Be2AlNi3 (P-3m1)

This crystal was modelled from BeNi (Pm-3m) by replacing 33.3% of the Be by Al in an ordered pattern.

Structure relaxed by PBE in the program VASP. Relaxed separately: the machine-learned potential SevenNet-0.

Computing times, on virtual CPUs of a shared server
Method | k-points | One run
PBE (VASP) | 11×11×8 | 71 s on 1 CPU
r2SCAN (VASP) | 11×11×8 | 2.4 min on 4 CPUs
SevenNet-0 | n/a | under 1 s on 1 CPU
One run is the wall time to compute the 6-atom cell from scratch, at fixed geometry with those k-points, plus any analysis of its bands, orbitals and charges, which differs between methods.

The properties listed below are for a state with no moment on Ni. The plasma energy is the unscreened one, from the bands' slopes on the Fermi surface, which was sampled on a fine grid of its own, and not on the k-mesh. It is not the plasmon's energy, which is shifted by transitions between bands. Among metals that have been measured, Drude fits to optical data mostly come within 10% of such values for simple and noble metals. They are up to about 40% lower for transition metals and their compounds, and lower still for strongly correlated ones. The mean over directions is a root mean square. The product ρλ of resistivity and mean free path follows from the Fermi surface alone, which was sampled on a fine grid of its own, and not on the k-mesh. It assumes one mean free path λ for all electrons, and gives neither ρ nor λ by itself. The smaller it is, the less resistivity a thin film's or wire's surfaces add. As a guide to real films it is rough: among metals that have been measured, fits to resistivity against thickness match it for some, and are larger for most, at times tenfold. The mean over directions is a harmonic one.

The crystal is trigonal, P-3m1 (No. 164), with a = 3.838 Å, c = 4.753 Å. Its sites are Al 1a (0, 0, 0); Be 2d (2/3, 1/3, 0.334); Ni 2d (1/3, 2/3, 0.189), 1b (0, 0, 1/2).

Property | PBE | SevenNet-0
Formation energy (eV/atom) | −0.476 | −0.532
Volume per atom (Å³) | 10.10 | 10.01
Drude plasma energy (mean over directions), in eV | 6.52 | n/a
Resistivity times mean free path, ρλ (mean over directions), in 10⁻¹⁶ Ω m² | 6.86 | n/a

It has no band gap in PBE, and the states at the Fermi level are mainly Ni d.

At 0 K, PBE finds no imaginary vibration at the zone centre. Its PBE energy of mixing from BeNi and AlNi in the Pm-3m structure is +57 meV/atom.